Relaxed structures: Zn2SeTe

One point defect at a time was put into strained Zn2SeTe: Se-on-Te antisite; O interstitial. The perfect cell has 32 atoms. Its lattice was held, and the atoms relaxed.

Zn2SeTe (Cm), under -1.5% of biaxial strain in the (11-20) plane, relaxed in PBEsol (VASP):
{"group": "Cm", "cell": {"a": 7.04, "b": 4.201, "c": 6.682, "beta": 90.0}, "sites": [["Se", "2a", 0.1723, 0.5, 0.622], ["Te", "2a", 0.3269, 0, 0.1269], ["Zn", "2a", 0.1651, 0.5, 0.9844], ["Zn", "2a", 0.3357, 0, 0.5167]]}

A neutral Se-on-Te antisite in Zn2SeTe (Cm), under -1.5% of biaxial strain in the (11-20) plane, 32-atom cell, relaxed in PBEsol (VASP):
32
Lattice="-6.6816 7.0405 0 -6.6816 -7.0405 0 6.6816 0 8.4016" pbc="T T T"
Te -5.834 -4.706 0.035
Se -9.163 -2.297 0.017
Se -2.567 -2.303 0.011
Zn -9.902 2.346 0.011
Te -5.835 2.28 0.009
Zn -3.224 2.379 0
Zn -6.82 4.663 0.003
Zn -6.721 -2.285 0.101
Zn -9.925 -1.16 2.1
Se -5.834 -1.21 2.1
Zn -3.359 -1.161 2.1
Zn -6.725 1.045 2.1
Zn -0.137 1.143 2.1
Se -9.161 1.187 2.1
Se -2.564 1.192 2.1
Te -5.849 5.81 2.1
Zn -6.721 -2.285 4.1
Zn -3.221 -4.694 4.189
Zn -0.138 -2.377 4.198
Se -2.567 -2.303 4.19
Te -5.835 2.28 4.191
Te 0.847 2.335 4.166
Zn -3.224 2.379 4.201
Se -2.482 4.744 4.183
Se -2.518 -5.824 6.303
Te -5.842 -1.222 6.298
Zn -3.229 -1.156 6.32
Te 0.84 -1.222 6.305
Zn 3.453 -1.156 6.283
Zn -6.77 1.181 6.328
Se -2.518 1.216 6.3
Zn -0.089 1.181 6.275

A neutral O interstitial in Zn2SeTe (Cm), under -1.5% of biaxial strain in the (11-20) plane, 32-atom cell, relaxed in PBEsol (VASP):
33
Lattice="-6.6816 7.0405 0 -6.6816 -7.0405 0 6.6816 0 8.4016" pbc="T T T"
Te -5.805 2.321 0.013
Zn -3.194 2.369 0.012
Te 0.319 -1.354 2.1
Zn -9.628 -1.22 2.1
Te -5.84 -1.236 2.1
Zn -3.26 -1.204 2.1
Se -9.186 1.171 2.1
Zn -6.758 1.162 2.1
Se -2.509 1.161 2.1
Zn -0.07 1.199 2.1
O -4.597 4.935 2.1
Zn -3.223 -4.786 4.229
Se -2.688 -2.383 4.243
Te 0.875 2.227 4.228
Te -5.805 2.321 4.188
Zn -3.194 2.369 4.188
Zn -6.643 -2.402 4.253
Zn -0.302 -2.445 4.333
Se -2.362 4.669 4.255
Te 0.882 -1.224 6.243
Zn 3.48 -1.208 6.234
Se -2.51 -5.886 6.321
Zn -6.779 1.139 6.25
Se -2.51 1.154 6.281
Te -5.8 -1.224 6.36
Zn -3.202 -1.208 6.368
Zn -0.097 1.139 6.352
Se -2.362 -2.372 8.347
Zn 0.039 -2.402 8.349
Zn -0.302 4.595 8.269
Te 0.875 -4.813 8.375
Se 3.993 -2.383 8.359
Zn -3.223 2.254 8.374
